Crystal record: Y4Au5In (P4/mmm)

The starting structure is a calculated one from the Alexandria database (agm003640164).

Our DFT code relaxed the cell in r2SCAN, with our DFT code's soft PAW datasets, plane waves to 500 eV, Gaussian smearing of 0.1 eV. That geometry also served for the hybrid HSE06 (our DFT code). A copy was also relaxed with PBEsol (our DFT code) and the machine-learned potential PET-MAD-S 1.6.

Computing times, on virtual CPUs of a shared AMD EPYC server
Method | k-points | One run
r2SCAN (our DFT code) | 8×8×2 | 65 s on 1 CPU
r2SCAN (VASP) | 8×8×2 | not given
PBEsol (our DFT code) | 8×8×2 | 37 s on 1 CPU
HSE06 (our DFT code) | 8×8×2 | 46 s on 6 CPUs
HSE03 (our DFT code) | 8×8×2 | 43 s on 6 CPUs
PET-MAD-S 1.6 | n/a | under 1 s on 1 CPU
One run is the wall time to compute the 10-atom cell from scratch, at fixed geometry with those k-points, plus any analysis of its bands, orbitals and charges, which differs between methods.

HSE06 tends to make a metal's bands too wide and its moments too large, so a GGA is often nearer to measurement. The density of states is a broadened average over interpolated bands, and can be 20% or more from the value at the Fermi level itself.

Method | Formation energy (eV/atom) | Volume per atom (Å³) | Bulk modulus (GPa) | Density of states at E_F (states/eV per atom)
r2SCAN | −0.832 | 22.54 | n/a | 0.55
HSE06 | n/a | n/a | n/a | 0.48
PBEsol | −0.770 | 21.86 | n/a | 0.60
PET-MAD-S 1.6 | −0.819 | 22.79 | 74 | n/a

It has no band gap in r2SCAN. It has none in HSE06 or HSE03 either.

At 0 K, PET-MAD-S 1.6 finds a vibration that is very soft or unstable.

The crystal is tetragonal, P4/mmm (No. 123), with a = 3.581 Å, c = 17.577 Å. Its sites are Y 2g (0, 0, 0.1028), 2g (0, 0, 0.3085); In 1b (0, 0, 1/2); Au 1c (1/2, 1/2, 0), 2h (1/2, 1/2, 0.2032), 2h (1/2, 1/2, 0.4004).